Computed properties of Hf4AlPC2 (P-6m2)

This crystal was derived from Hf4InPN2 (P-6m2) by replacing N by C, then replacing In by Al.

Our DFT code relaxed the cell in r2SCAN, with our DFT code's soft PAW datasets, plane waves to 500 eV, Gaussian smearing of 0.1 eV. A copy was also relaxed with the hybrid HSE06 (our DFT code), PBEsol (our DFT code) and the machine-learned potential PET-MAD-S 1.6.

Computing times, on virtual CPUs of a shared AMD EPYC server
Method | k-points | One run
r2SCAN (our DFT code) | 14×14×3 | 69 s on 1 CPU
PBEsol (our DFT code) | 14×14×3 | 42 s on 1 CPU
r2SCAN+SOC (our DFT code) | 14×14×3 | 1.7 min on 2 CPUs
TM (VASP) | 14×14×3 | not given
HSE06 (our DFT code) | 11×11×3 | 46 s on 8 CPUs
PET-MAD-S 1.6 | n/a | under 1 s on 1 CPU
One run is the wall time to compute the 8-atom cell from scratch, at fixed geometry with those k-points, plus any analysis of its bands, orbitals and charges, which differs between methods.

The formation energy's elemental references include diamond-cubic C and orthorhombic P. HSE06 tends to make a metal's bands too wide and its moments too large, so a GGA is often nearer to measurement. The density of states is a broadened average over interpolated bands, and can be 20% or more from the value at the Fermi level itself.

The crystal is hexagonal (P-6m2). Its primitive cell in extended XYZ format, in Å:
8
Lattice="2.895 0 -1.6714 -2.895 0 -1.6714 0 13.1314 0" pbc="T T T"
C 0.965 3.521 -1.671
C 0.965 9.61 -1.671
P -0.965 6.566 -1.671
Al 0 0 0
Hf 0 4.791 0
Hf 0 8.34 0
Hf -0.965 2.288 -1.671
Hf -0.965 10.843 -1.671

Property | r2SCAN | HSE06 | PBEsol | PET-MAD-S 1.6
Formation energy (eV/atom) | −1.013 | −0.994 | −0.941 | −1.042
Volume per atom (Å³) | 15.89 | 15.90 | 15.56 | 15.69
Bulk modulus (GPa) | n/a | 161 | 160 | 151
Density of states at E_F (states/eV per atom) | 0.36 | 0.30 | 0.41 | n/a
Shear modulus (GPa) | n/a | 121 | 113 | 121
Debye temperature from elasticity (K) | n/a | 446 | 430 | 444
Highest phonon at Γ (cm⁻¹) | 553 | 563 | 573 | 561

It has no band gap in r2SCAN, and the states at the Fermi level are mainly Hf d. It has none in HSE06 either.

At 0 K, r2SCAN finds no imaginary vibration at the zone centre.